Relaxed structures: BiSbTe3

One point defect at a time was put into BiSbTe3: Te-on-Sb antisite; Bi-on-Sb antisite. The perfect cell has 30 atoms. Its lattice was held, and the atoms relaxed.

A neutral Te-on-Sb antisite in BiSbTe3 (C2/m), 30-atom cell, relaxed in PBE+D3(BJ) (VASP):
30
Lattice="-3.7495 6.4942 0 -3.7495 -6.4942 0 1.2498 -2.1647 20.0326" pbc="T T T"
Bi -2.501 -4.333 2.047
Bi -2.496 -0.001 2.047
Bi -2.5 4.33 2.029
Te -1.247 -2.165 3.81
Te -5.001 -0.002 3.81
Te -1.251 2.166 3.818
Te -3.751 -2.164 6.432
Te -0.015 0.026 6.388
Te -3.749 2.167 6.432
Sb -2.51 -4.332 8.093
Sb -2.492 0.008 8.093
Sb -2.501 4.332 8.119
Te -1.253 -2.163 10.041
Te -4.999 0.004 10.041
Te -1.272 2.203 10.012
Te -0.006 0.011 11.943
Sb -3.763 -2.165 11.958
Sb -3.743 2.177 11.958
Te -2.496 -4.313 13.645
Te -2.516 0.005 13.645
Te -2.459 4.259 13.699
Te -1.248 -2.181 16.183
Te -4.986 -0.009 16.183
Te -1.251 2.166 16.182
Bi -3.748 -2.169 17.963
Bi 0.004 -0.006 17.966
Bi -3.747 2.162 17.963
Te -2.498 -4.334 20.012
Te -2.496 -0.004 20.012
Te -2.497 4.325 20.013

A neutral Bi-on-Sb antisite in BiSbTe3 (C2/m), 30-atom cell, relaxed in PBE+D3(BJ) (VASP):
30
Lattice="-3.7495 6.4942 0 -3.7495 -6.4942 0 1.2498 -2.1647 20.0326" pbc="T T T"
Te -3.745 -2.157 0.008
Te -3.758 2.165 0.008
Te -3.744 6.485 0.009
Bi -2.503 -4.33 2.053
Bi -2.497 0.002 2.053
Bi -2.498 4.327 2.054
Te -1.252 -2.164 3.813
Te -4.999 0.002 3.813
Te -1.251 2.168 3.818
Te -3.748 -2.166 6.385
Te 0.002 -0.003 6.368
Te -3.749 2.163 6.385
Sb -2.506 -4.34 8.061
Sb -2.488 0.001 8.061
Sb -2.506 4.341 8.062
Te -1.261 -2.183 9.985
Te -4.978 0.001 9.985
Te -1.26 2.183 9.986
Sb -3.75 -2.165 11.95
Sb -3.749 2.165 11.95
Bi 0 0.001 11.952
Te -2.466 -4.266 13.66
Te -2.571 0.003 13.66
Te -2.466 4.271 13.661
Te -1.238 -2.15 16.236
Te -5.018 -0.003 16.236
Te -1.238 2.144 16.236
Bi -3.749 -2.165 17.986
Bi 0 0 18.019
Bi -3.75 2.164 17.986
